Relaxed structures: HfZr3Se6Te2

In HfZr3Se6Te2, one Se atom in 24 (site 4 of 6) was replaced by Cl or Br. All runs used one cell of 48 atoms, in which the atoms and the lattice relaxed.

HfZr3Se6Te2 (Cm), relaxed in r2SCAN+D3(BJ):
{"group": "Cm", "cell": {"a": 26.426, "b": 3.829, "c": 6.63, "beta": 104.38}, "sites": [["Hf", "2a", 0.4973, 0, 0.5035], ["Se", "2a", 0.0587, 0.5, 0.8903], ["Se", "2a", 0.1874, 0.5, 0.3515], ["Se", "2a", 0.1882, 0, 0.8566], ["Se", "2a", 0.3087, 0, 0.6416], ["Se", "2a", 0.438, 0.5, 0.6022], ["Se", "2a", 0.4393, 0, 0.1113], ["Te", "2a", 0.0694, 0, 0.4046], ["Te", "2a", 0.3199, 0.5, 0.1506], ["Zr", "2a", 0.2471, 0, 0.2498], ["Zr", "2a", 0.2477, 0.5, 0.7425], ["Zr", "2a", 0.4982, 0.5, 0.9956]]}

HfZr3Se6Te2 (Cm), relaxed in rVV10:
{"group": "Cm", "cell": {"a": 26.453, "b": 3.859, "c": 6.691, "beta": 104.51}, "sites": [["Hf", "2a", 0.4971, 0, 0.5036], ["Se", "2a", 0.0602, 0.5, 0.8919], ["Se", "2a", 0.186, 0.5, 0.35], ["Se", "2a", 0.187, 0, 0.8553], ["Se", "2a", 0.31, 0, 0.6424], ["Se", "2a", 0.4366, 0.5, 0.6018], ["Se", "2a", 0.4382, 0, 0.1099], ["Te", "2a", 0.0707, 0, 0.4058], ["Te", "2a", 0.3212, 0.5, 0.1513], ["Zr", "2a", 0.2469, 0, 0.2498], ["Zr", "2a", 0.2477, 0.5, 0.7426], ["Zr", "2a", 0.4984, 0.5, 0.9955]]}

Cl substituting for Se (site 4 of 6) in HfZr3Se6Te2 (Cm), 1 in 24, relaxed in r2SCAN+D3(BJ):
48
Lattice="-1.6596 -7.6401 6.4004 1.6592 -7.6401 -6.4005 11.5871 1.9103 6.385" pbc="T T T"
Hf 0.827 -9.632 -3.168
Hf 0.827 -5.648 -3.168
Se 5.774 -7.641 -3.084
Te 2.286 -11.493 -1.687
Te 2.291 -7.64 -1.709
Te 2.286 -3.787 -1.686
Zr 6.963 -5.73 -1.596
Se 8.215 -7.638 -0.168
Se 8.215 -3.822 -0.168
Se 4.913 -9.55 0.137
Se 4.912 -5.729 0.138
Se 1.169 -13.384 1.459
Se 1.164 -9.553 1.46
Se 1.165 -5.727 1.46
Se 1.169 -1.896 1.459
Zr 6.136 -11.461 1.551
Zr 6.136 -7.641 1.55
Zr 6.136 -3.818 1.552
Cl 11.292 -5.73 1.797
Te 7.658 -9.551 3.116
Te 7.667 -5.73 3.111
Te 7.658 -1.91 3.119
Se 4.112 -11.458 3.318
Se 4.12 -7.637 3.319
Se 4.117 -3.824 3.32
Te 0.643 -7.64 4.657
Zr 5.311 -9.55 4.806
Zr 5.321 -5.73 4.808
Zr 5.308 -1.91 4.806
Se 10.346 -11.487 4.914
Se 10.37 -7.645 4.874
Se 10.37 -3.815 4.874
Se 10.346 0.028 4.915
Se 6.561 -7.643 6.235
Se 6.558 -3.817 6.235
Zr -1.606 -7.64 6.312
Zr 11.516 -9.576 6.414
Zr 11.541 -5.73 6.386
Zr 11.516 -1.883 6.414
Se 3.257 -9.548 6.539
Se 3.262 -5.732 6.536
Zr 4.48 -7.639 7.953
Se 9.454 -5.73 8.109
Se 9.461 -9.578 8.151
Se 9.461 -1.881 8.151
Hf 10.667 -7.635 9.492
Te 5.996 -5.729 9.519
Hf 10.667 -3.824 9.492

Cl substituting for Se (site 4 of 6) in HfZr3Se6Te2 (Cm), 1 in 24, relaxed in rVV10:
48
Lattice="-1.6731 -7.7096 6.4625 1.6729 -7.7098 -6.4627 11.5863 1.9277 6.4221" pbc="T T T"
Hf 0.829 -9.723 -3.195
Hf 0.829 -5.697 -3.195
Se 5.757 -7.711 -3.13
Te 2.318 -11.599 -1.699
Te 2.324 -7.71 -1.723
Te 2.318 -3.821 -1.699
Zr 6.973 -5.782 -1.622
Se 8.256 -7.708 -0.177
Se 8.256 -3.857 -0.176
Se 4.887 -9.637 0.123
Se 4.886 -5.781 0.125
Se 1.2 -13.506 1.477
Se 1.196 -9.64 1.479
Se 1.196 -5.779 1.479
Se 1.201 -1.913 1.477
Zr 6.136 -11.566 1.552
Zr 6.137 -7.711 1.551
Zr 6.137 -3.853 1.554
Cl 11.28 -5.782 1.782
Te 7.689 -9.638 3.139
Te 7.702 -5.782 3.132
Te 7.69 -1.927 3.142
Se 4.081 -11.562 3.333
Se 4.092 -7.706 3.335
Se 4.087 -3.859 3.336
Te 0.663 -7.71 4.702
Zr 5.309 -9.637 4.842
Zr 5.322 -5.782 4.843
Zr 5.304 -1.927 4.842
Se 10.314 -11.592 4.938
Se 10.339 -7.714 4.897
Se 10.339 -3.85 4.897
Se 10.314 0.029 4.939
Se 6.589 -7.713 6.289
Se 6.586 -3.851 6.289
Zr -1.613 -7.709 6.368
Zr 11.542 -5.782 6.423
Zr 11.515 -9.67 6.454
Zr 11.515 -1.894 6.454
Se 3.219 -9.635 6.588
Se 3.224 -5.785 6.583
Zr 4.467 -7.709 8.016
Se 9.419 -9.665 8.195
Se 9.412 -5.782 8.15
Se 9.419 -1.899 8.195
Hf 10.653 -7.704 9.551
Te 6.014 -5.781 9.604
Hf 10.653 -3.859 9.551

Br substituting for Se (site 4 of 6) in HfZr3Se6Te2 (Cm), 1 in 24, relaxed in r2SCAN+D3(BJ):
48
Lattice="-1.6743 -7.6493 6.4039 1.674 -7.6493 -6.404 11.5979 1.9126 6.3653" pbc="T T T"
Hf 0.84 -9.661 -3.172
Hf 0.84 -5.637 -3.172
Se 5.794 -7.65 -3.089
Te 2.303 -11.512 -1.687
Te 2.292 -7.649 -1.729
Te 2.303 -3.786 -1.687
Zr 6.979 -5.737 -1.6
Se 8.222 -7.65 -0.168
Se 8.223 -3.825 -0.166
Se 4.923 -9.562 0.133
Se 4.924 -5.736 0.133
Se 1.164 -13.406 1.459
Se 1.177 -9.564 1.451
Zr 6.14 -7.65 1.549
Se 1.177 -5.735 1.451
Se 1.164 -1.893 1.459
Zr 6.143 -11.474 1.552
Zr 6.141 -3.824 1.551
Br 11.139 -5.737 1.694
Te 7.661 -9.561 3.118
Te 7.655 -5.737 3.124
Te 7.661 -1.914 3.122
Se 4.117 -11.472 3.316
Se 4.121 -7.649 3.317
Se 4.117 -3.826 3.316
Te 0.655 -7.649 4.649
Zr 5.311 -9.56 4.807
Zr 5.307 -5.737 4.811
Zr 5.306 -1.913 4.806
Se 10.381 -11.496 4.875
Se 10.392 -7.66 4.855
Se 10.392 -3.814 4.855
Se 10.381 0.023 4.875
Se 6.552 -7.649 6.238
Se 6.549 -3.824 6.238
Zr -1.602 -7.649 6.295
Zr 11.538 -9.587 6.389
Zr 11.563 -5.737 6.359
Zr 11.539 -1.887 6.389
Se 3.254 -9.559 6.539
Se 3.253 -5.739 6.541
Zr 4.473 -7.649 7.957
Se 9.478 -9.574 8.121
Se 9.475 -5.737 8.08
Se 9.478 -1.899 8.121
Hf 10.689 -7.64 9.466
Te 5.987 -5.735 9.526
Hf 10.69 -3.833 9.466

Br substituting for Se (site 4 of 6) in HfZr3Se6Te2 (Cm), 1 in 24, relaxed in rVV10:
48
Lattice="-1.6886 -7.7207 6.4668 1.6885 -7.7208 -6.467 11.5943 1.9304 6.4009" pbc="T T T"
Hf 0.843 -9.756 -3.199
Hf 0.843 -5.686 -3.199
Se 5.777 -7.721 -3.136
Te 2.335 -11.621 -1.699
Te 2.325 -7.721 -1.743
Te 2.335 -3.82 -1.699
Zr 6.989 -5.79 -1.627
Se 8.262 -7.722 -0.178
Se 8.263 -3.86 -0.176
Se 4.898 -9.651 0.118
Se 4.899 -5.79 0.118
Se 1.194 -13.531 1.477
Se 1.208 -9.653 1.47
Zr 6.141 -7.722 1.549
Se 1.208 -5.788 1.47
Se 1.195 -1.91 1.477
Zr 6.143 -11.581 1.552
Zr 6.141 -3.86 1.552
Br 11.117 -5.79 1.673
Te 7.692 -9.65 3.14
Te 7.686 -5.791 3.146
Te 7.692 -1.932 3.144
Se 4.086 -11.579 3.332
Se 4.092 -7.721 3.332
Se 4.086 -3.862 3.332
Te 0.675 -7.721 4.694
Zr 5.308 -9.65 4.842
Zr 5.305 -5.79 4.846
Zr 5.302 -1.931 4.841
Se 10.349 -11.604 4.896
Se 10.36 -7.731 4.876
Se 10.36 -3.85 4.876
Se 10.348 0.023 4.896
Se 6.579 -7.721 6.292
Se 6.575 -3.859 6.292
Zr 11.534 -9.682 6.428
Zr -1.608 -7.721 6.352
Zr 11.562 -5.79 6.395
Zr 11.534 -1.899 6.428
Se 3.216 -9.648 6.589
Se 3.215 -5.793 6.59
Zr 4.459 -7.721 8.021
Se 9.431 -5.79 8.12
Se 9.434 -9.663 8.164
Se 9.434 -1.918 8.164
Hf 10.672 -7.711 9.524
Hf 10.672 -3.869 9.524
Te 6.003 -5.789 9.611
